Relaxed structures: FeCo2Pt

Films of FeCo2Pt with (100) faces were cut to different thicknesses. Each has the bulk's composition, and bare surfaces. The in-plane lattice was held at the bulk's, and all atoms relaxed.

FeCo2Pt (I-4m2), spin-polarized, relaxed in PBEsol:
{"group": "I-4m2", "cell": {"a": 3.621, "c": 7.282}, "sites": [["Co", "2b", 0, 0, 0.5], ["Co", "2d", 0, 0.5, 0.75], ["Fe", "2a", 0, 0, 0], ["Pt", "2c", 0, 0.5, 0.25]]}

The (100) surface of FeCo2Pt (I-4m2), 3.6 Å film, spin-polarized, relaxed in r2SCAN:
8
Lattice="7.3237 0 0 0 3.6799 0 0 0 14.8104" pbc="T T F"
Fe 3.643 1.84 6.431
Pt 1.763 0 6.497
Co 5.581 0 6.579
Co 7.322 1.84 6.689
Co 3.66 0 8.122
Co 1.92 1.84 8.232
Pt 5.424 1.84 8.314
Fe 7.305 0 8.379

The (100) surface of FeCo2Pt (I-4m2), 3.6 Å film, spin-polarized, relaxed in PBEsol:
8
Lattice="7.282 0 0 0 3.621 0 0 0 14.8104" pbc="T T F"
Pt 1.665 0 6.396
Fe 3.664 1.811 6.416
Co 5.653 0 6.71
Co 7.223 1.811 6.838
Co 3.582 0 7.972
Co 2.012 1.811 8.101
Fe 0.023 0 8.395
Pt 5.306 1.811 8.415

The (100) surface of FeCo2Pt (I-4m2), 5.4 Å film, spin-polarized, relaxed in r2SCAN:
12
Lattice="7.3237 0 0 0 3.6799 0 0 0 16.6209" pbc="T T F"
Pt 1.807 0 6.439
Co 5.493 0 6.534
Co 7.312 1.84 6.478
Fe 3.622 1.84 6.568
Fe 0.076 0 8.31
Co 3.634 0 8.31
Co 1.887 1.84 8.31
Pt 5.54 1.84 8.31
Co 5.493 0 10.087
Fe 3.622 1.84 10.053
Co 7.312 1.84 10.143
Pt 1.807 0 10.182

The (100) surface of FeCo2Pt (I-4m2), 5.4 Å film, spin-polarized, relaxed in PBEsol:
12
Lattice="7.282 0 0 0 3.621 0 0 0 16.6209" pbc="T T F"
Pt 1.793 0 6.498
Co 5.54 0 6.541
Fe 3.629 1.811 6.56
Co 7.259 1.811 6.569
Co 3.635 0 8.31
Fe 7.267 0 8.31
Co 1.832 1.811 8.31
Pt 5.441 1.811 8.31
Pt 1.793 0 10.123
Co 5.54 0 10.079
Fe 3.629 1.811 10.061
Co 7.259 1.811 10.051

The (100) surface of FeCo2Pt (I-4m2), 7.2 Å film, spin-polarized, relaxed in r2SCAN:
16
Lattice="7.3237 0 0 0 3.6799 0 0 0 18.4313" pbc="T T F"
Pt 1.789 0 6.438
Co 5.515 0 6.509
Co 0.016 1.84 6.473
Fe 3.605 1.84 6.562
Co 3.659 0 8.237
Co 1.805 1.84 8.279
Pt 5.54 1.84 8.263
Fe 0.042 0 8.366
Fe 3.703 1.84 10.066
Pt 1.878 0 10.168
Co 5.467 0 10.152
Co 7.321 1.84 10.194
Fe 7.267 0 11.869
Co 1.853 1.84 11.922
Co 3.678 0 11.958
Pt 5.451 1.84 11.994

The (100) surface of FeCo2Pt (I-4m2), 7.2 Å film, spin-polarized, relaxed in PBEsol:
16
Lattice="7.282 0 0 0 3.621 0 0 0 18.4313" pbc="T T F"
Pt 1.769 0 6.456
Co 5.575 0 6.589
Fe 3.645 1.811 6.588
Co 7.24 1.811 6.614
Co 3.638 0 8.203
Co 1.805 1.811 8.24
Fe 7.277 0 8.316
Pt 5.46 1.811 8.364
Pt 1.819 0 10.067
Fe 3.636 1.811 10.115
Co 5.446 0 10.191
Co 7.279 1.811 10.228
Fe 0.004 0 11.843
Co 3.599 0 11.817
Co 1.934 1.811 11.842
Pt 5.41 1.811 11.976
